Relaxed structures: CuInS2

Biaxial strain was applied to CuInS2 in the (001) plane. Positive strain is tensile. The atoms and the rest of the lattice relaxed, so that the only stress is the imposed one.

CuInS2 (I-42d), relaxed in N12-SX (VASP):
{"group": "I-42d", "cell": {"a": 5.529, "c": 11.155}, "sites": [["Cu", "4a", 0, 0, 0], ["In", "4b", 0, 0, 0.5], ["S", "8d", 0.2274, 0.75, 0.125]]}

CuInS2 (I-42d), +1% biaxial strain in the (001) plane, relaxed in HSE06 (our DFT code):
{"group": "I-42d", "cell": {"a": 5.606, "c": 11.045}, "sites": [["Cu", "4a", 0, 0, 0], ["In", "4b", 0, 0, 0.5], ["S", "8d", 0.2301, 0.75, 0.125]]}

CuInS2 (I-42d), +1% biaxial strain in the (001) plane, relaxed in PBEsol (our DFT code):
{"group": "I-42d", "cell": {"a": 5.537, "c": 10.896}, "sites": [["Cu", "4a", 0, 0, 0], ["In", "4b", 0, 0, 0.5], ["S", "8d", 0.2176, 0.75, 0.125]]}

CuInS2 (I-42d), +1% biaxial strain in the (001) plane, relaxed in r2SCAN (our DFT code):
{"group": "I-42d", "cell": {"a": 5.577, "c": 10.985}, "sites": [["Cu", "4a", 0, 0, 0], ["In", "4b", 0, 0, 0.5], ["S", "8d", 0.2223, 0.75, 0.125]]}

CuInS2 (I-42d), +1% biaxial strain in the (001) plane, relaxed in SOGGA (VASP):
{"group": "I-42d", "cell": {"a": 5.515, "c": 10.861}, "sites": [["Cu", "4a", 0, 0, 0], ["In", "4b", 0, 0, 0.5], ["S", "8d", 0.2176, 0.75, 0.125]]}

CuInS2 (I-42d), +1% biaxial strain in the (001) plane, relaxed in N12-SX (VASP):
{"group": "I-42d", "cell": {"a": 5.585, "c": 11.003}, "sites": [["Cu", "4a", 0, 0, 0], ["In", "4b", 0, 0, 0.5], ["S", "8d", 0.2282, 0.75, 0.125]]}

CuInS2 (I-42d), +2% biaxial strain in the (001) plane, relaxed in HSE06 (our DFT code):
{"group": "I-42d", "cell": {"a": 5.662, "c": 10.903}, "sites": [["Cu", "4a", 0, 0, 0], ["In", "4b", 0, 0, 0.5], ["S", "8d", 0.2311, 0.75, 0.125]]}

CuInS2 (I-42d), +2% biaxial strain in the (001) plane, relaxed in PBEsol (our DFT code):
{"group": "I-42d", "cell": {"a": 5.592, "c": 10.746}, "sites": [["Cu", "4a", 0, 0, 0], ["In", "4b", 0, 0, 0.5], ["S", "8d", 0.2182, 0.75, 0.125]]}

CuInS2 (I-42d), +2% biaxial strain in the (001) plane, relaxed in r2SCAN (our DFT code):
{"group": "I-42d", "cell": {"a": 5.632, "c": 10.836}, "sites": [["Cu", "4a", 0, 0, 0], ["In", "4b", 0, 0, 0.5], ["S", "8d", 0.2231, 0.75, 0.125]]}

CuInS2 (I-42d), +2% biaxial strain in the (001) plane, relaxed in SOGGA (VASP):
{"group": "I-42d", "cell": {"a": 5.57, "c": 10.708}, "sites": [["Cu", "4a", 0, 0, 0], ["In", "4b", 0, 0, 0.5], ["S", "8d", 0.2182, 0.75, 0.125]]}

CuInS2 (I-42d), +2% biaxial strain in the (001) plane, relaxed in N12-SX (VASP):
{"group": "I-42d", "cell": {"a": 5.64, "c": 10.861}, "sites": [["Cu", "4a", 0, 0, 0], ["In", "4b", 0, 0, 0.5], ["S", "8d", 0.2292, 0.75, 0.125]]}

CuInS2 (I-42d), +3% biaxial strain in the (001) plane, relaxed in HSE06 (our DFT code):
{"group": "I-42d", "cell": {"a": 5.717, "c": 10.758}, "sites": [["Cu", "4a", 0, 0, 0], ["In", "4b", 0, 0, 0.5], ["S", "8d", 0.2321, 0.75, 0.125]]}

CuInS2 (I-42d), +3% biaxial strain in the (001) plane, relaxed in N12-SX (VASP):
{"group": "I-42d", "cell": {"a": 5.696, "c": 10.73}, "sites": [["Cu", "4a", 0, 0, 0], ["In", "4b", 0, 0, 0.5], ["S", "8d", 0.2302, 0.75, 0.125]]}

CuInS2 (I-42d), +3% biaxial strain in the (001) plane, relaxed in LDA (CP2K):
{"group": "I-42d", "cell": {"a": 5.609, "c": 10.494}, "sites": [["Cu", "4a", 0, 0, 0], ["In", "4b", 0, 0, 0.5], ["S", "8d", 0.2177, 0.75, 0.125]]}

CuInS2 (I-42d), +3% biaxial strain in the (001) plane, other dimensions held, relaxed in HSE06 (our DFT code):
{"group": "I-42d", "cell": {"a": 5.717, "c": 11.186}, "sites": [["Cu", "4a", 0, 0, 0], ["In", "4b", 0, 0, 0.5], ["S", "8d", 0.2344, 0.75, 0.125]]}

CuInS2 (I-42d), +3% biaxial strain in the (001) plane, other dimensions held, relaxed in N12-SX (VASP):
{"group": "I-42d", "cell": {"a": 5.696, "c": 11.156}, "sites": [["Cu", "4a", 0, 0, 0], ["In", "4b", 0, 0, 0.5], ["S", "8d", 0.2323, 0.75, 0.125]]}
